Relaxed structures: CaHfNi2

In CaHfNi2, every Ni atom was replaced by Cu, Pt or Au. Each began in the structure of CaHfNi2, and the atoms and the lattice relaxed within its symmetry.

CaHfNi2 (P4/mmm), relaxed in PBEsol (our DFT code):
{"group": "P4/mmm", "cell": {"a": 3.206, "c": 6.807}, "sites": [["Ca", "1a", 0, 0, 0], ["Hf", "1b", 0, 0, 0.5], ["Ni", "2h", 0.5, 0.5, 0.3049]]}

CaHfNi2 (P4/mmm), relaxed in WC (GPAW):
{"group": "P4/mmm", "cell": {"a": 3.213, "c": 6.813}, "sites": [["Ca", "1a", 0, 0, 0], ["Hf", "1b", 0, 0, 0.5], ["Ni", "2h", 0.5, 0.5, 0.3046]]}

CaHfNi2 (P4/mmm), relaxed in r2SCAN+rVV10 (our DFT code):
{"group": "P4/mmm", "cell": {"a": 3.21, "c": 6.847}, "sites": [["Ca", "1a", 0, 0, 0], ["Hf", "1b", 0, 0, 0.5], ["Ni", "2h", 0.5, 0.5, 0.3052]]}

CaHfNi2 (P4/mmm), relaxed in mBEEF (VASP):
{"group": "P4/mmm", "cell": {"a": 3.22, "c": 6.902}, "sites": [["Ca", "1a", 0, 0, 0], ["Hf", "1b", 0, 0, 0.5], ["Ni", "2h", 0.5, 0.5, 0.3122]]}

CaHfNi2 (P4/mmm), relaxed in HSE06 (our DFT code):
{"group": "P4/mmm", "cell": {"a": 3.246, "c": 6.91}, "sites": [["Ca", "1a", 0, 0, 0], ["Hf", "1b", 0, 0, 0.5], ["Ni", "2h", 0.5, 0.5, 0.3089]]}

CaHfNi2 (P4/mmm), relaxed in AM05 (SIESTA):
{"group": "P4/mmm", "cell": {"a": 3.196, "c": 6.815}, "sites": [["Ca", "1a", 0, 0, 0], ["Hf", "1b", 0, 0, 0.5], ["Ni", "2h", 0.5, 0.5, 0.3055]]}

CaHfCu2 (P4/mmm), relaxed in PBEsol (our DFT code):
{"group": "P4/mmm", "cell": {"a": 3.315, "c": 6.815}, "sites": [["Ca", "1a", 0, 0, 0], ["Cu", "2h", 0.5, 0.5, 0.3017], ["Hf", "1b", 0, 0, 0.5]]}

CaHfCu2 (P4/mmm), relaxed in WC (GPAW):
{"group": "P4/mmm", "cell": {"a": 3.323, "c": 6.829}, "sites": [["Ca", "1a", 0, 0, 0], ["Cu", "2h", 0.5, 0.5, 0.3008], ["Hf", "1b", 0, 0, 0.5]]}

CaHfCu2 (P4/mmm), relaxed in r2SCAN+rVV10 (our DFT code):
{"group": "P4/mmm", "cell": {"a": 3.325, "c": 6.849}, "sites": [["Ca", "1a", 0, 0, 0], ["Cu", "2h", 0.5, 0.5, 0.3027], ["Hf", "1b", 0, 0, 0.5]]}

CaHfCu2 (P4/mmm), relaxed in HSE06 (our DFT code):
{"group": "P4/mmm", "cell": {"a": 3.38, "c": 6.917}, "sites": [["Ca", "1a", 0, 0, 0], ["Cu", "2h", 0.5, 0.5, 0.3028], ["Hf", "1b", 0, 0, 0.5]]}

CaHfCu2 (P4/mmm), relaxed in AM05 (SIESTA):
{"group": "P4/mmm", "cell": {"a": 3.305, "c": 6.825}, "sites": [["Ca", "1a", 0, 0, 0], ["Cu", "2h", 0.5, 0.5, 0.3015], ["Hf", "1b", 0, 0, 0.5]]}

CaHfPt2 (P4/mmm), relaxed in PBEsol (our DFT code):
{"group": "P4/mmm", "cell": {"a": 3.312, "c": 7.138}, "sites": [["Ca", "1a", 0, 0, 0], ["Hf", "1b", 0, 0, 0.5], ["Pt", "2h", 0.5, 0.5, 0.2924]]}

CaHfPt2 (P4/mmm), relaxed in WC (GPAW):
{"group": "P4/mmm", "cell": {"a": 3.321, "c": 7.155}, "sites": [["Ca", "1a", 0, 0, 0], ["Hf", "1b", 0, 0, 0.5], ["Pt", "2h", 0.5, 0.5, 0.2925]]}

CaHfPt2 (P4/mmm), relaxed in r2SCAN+rVV10 (our DFT code):
{"group": "P4/mmm", "cell": {"a": 3.318, "c": 7.155}, "sites": [["Ca", "1a", 0, 0, 0], ["Hf", "1b", 0, 0, 0.5], ["Pt", "2h", 0.5, 0.5, 0.2922]]}

CaHfPt2 (P4/mmm), relaxed in mBEEF (VASP):
{"group": "P4/mmm", "cell": {"a": 3.313, "c": 7.199}, "sites": [["Ca", "1a", 0, 0, 0], ["Hf", "1b", 0, 0, 0.5], ["Pt", "2h", 0.5, 0.5, 0.2985]]}

CaHfPt2 (P4/mmm), relaxed in HSE06 (our DFT code):
{"group": "P4/mmm", "cell": {"a": 3.353, "c": 7.201}, "sites": [["Ca", "1a", 0, 0, 0], ["Hf", "1b", 0, 0, 0.5], ["Pt", "2h", 0.5, 0.5, 0.2962]]}

CaHfPt2 (P4/mmm), relaxed in AM05 (SIESTA):
{"group": "P4/mmm", "cell": {"a": 3.306, "c": 7.153}, "sites": [["Ca", "1a", 0, 0, 0], ["Hf", "1b", 0, 0, 0.5], ["Pt", "2h", 0.5, 0.5, 0.2934]]}

CaHfAu2 (P4/mmm), relaxed in PBEsol (our DFT code):
{"group": "P4/mmm", "cell": {"a": 3.424, "c": 7.187}, "sites": [["Au", "2h", 0.5, 0.5, 0.2899], ["Ca", "1a", 0, 0, 0], ["Hf", "1b", 0, 0, 0.5]]}

CaHfAu2 (P4/mmm), relaxed in WC (GPAW):
{"group": "P4/mmm", "cell": {"a": 3.433, "c": 7.2}, "sites": [["Au", "2h", 0.5, 0.5, 0.2888], ["Ca", "1a", 0, 0, 0], ["Hf", "1b", 0, 0, 0.5]]}

CaHfAu2 (P4/mmm), relaxed in r2SCAN+rVV10 (our DFT code):
{"group": "P4/mmm", "cell": {"a": 3.439, "c": 7.196}, "sites": [["Au", "2h", 0.5, 0.5, 0.2913], ["Ca", "1a", 0, 0, 0], ["Hf", "1b", 0, 0, 0.5]]}

CaHfAu2 (P4/mmm), relaxed in HSE06 (our DFT code):
{"group": "P4/mmm", "cell": {"a": 3.486, "c": 7.212}, "sites": [["Au", "2h", 0.5, 0.5, 0.294], ["Ca", "1a", 0, 0, 0], ["Hf", "1b", 0, 0, 0.5]]}

CaHfAu2 (P4/mmm), relaxed in AM05 (SIESTA):
{"group": "P4/mmm", "cell": {"a": 3.409, "c": 7.23}, "sites": [["Au", "2h", 0.5, 0.5, 0.2876], ["Ca", "1a", 0, 0, 0], ["Hf", "1b", 0, 0, 0.5]]}

CaHfPt2 (P4/mmm), held on the lattice of CaHfNi2, relaxed in r2SCAN (our DFT code):
{"group": "P4/mmm", "cell": {"a": 3.225, "c": 6.879}, "sites": [["Ca", "1a", 0, 0, 0], ["Hf", "1b", 0, 0, 0.5], ["Pt", "2h", 0.5, 0.5, 0.2812]]}

CaHfPt2 (P4/mmm), held on the lattice of CaHfNi2, relaxed in PBEsol (our DFT code):
{"group": "P4/mmm", "cell": {"a": 3.206, "c": 6.807}, "sites": [["Ca", "1a", 0, 0, 0], ["Hf", "1b", 0, 0, 0.5], ["Pt", "2h", 0.5, 0.5, 0.2794]]}

CaHfPt2 (P4/mmm), held on the lattice of CaHfNi2, relaxed in WC (GPAW):
{"group": "P4/mmm", "cell": {"a": 3.213, "c": 6.814}, "sites": [["Ca", "1a", 0, 0, 0], ["Hf", "1b", 0, 0, 0.5], ["Pt", "2h", 0.5, 0.5, 0.2792]]}

CaHfPt2 (P4/mmm), held on the lattice of CaHfNi2, relaxed in r2SCAN+rVV10 (our DFT code):
{"group": "P4/mmm", "cell": {"a": 3.21, "c": 6.847}, "sites": [["Ca", "1a", 0, 0, 0], ["Hf", "1b", 0, 0, 0.5], ["Pt", "2h", 0.5, 0.5, 0.2801]]}

CaHfPt2 (P4/mmm), held on the lattice of CaHfNi2, relaxed in HSE06 (our DFT code):
{"group": "P4/mmm", "cell": {"a": 3.246, "c": 6.91}, "sites": [["Ca", "1a", 0, 0, 0], ["Hf", "1b", 0, 0, 0.5], ["Pt", "2h", 0.5, 0.5, 0.2842]]}

CaHfPt2 (P4/mmm), held on the lattice of CaHfNi2, relaxed in AM05 (SIESTA):
{"group": "P4/mmm", "cell": {"a": 3.196, "c": 6.814}, "sites": [["Ca", "1a", 0, 0, 0], ["Hf", "1b", 0, 0, 0.5], ["Pt", "2h", 0.5, 0.5, 0.2798]]}
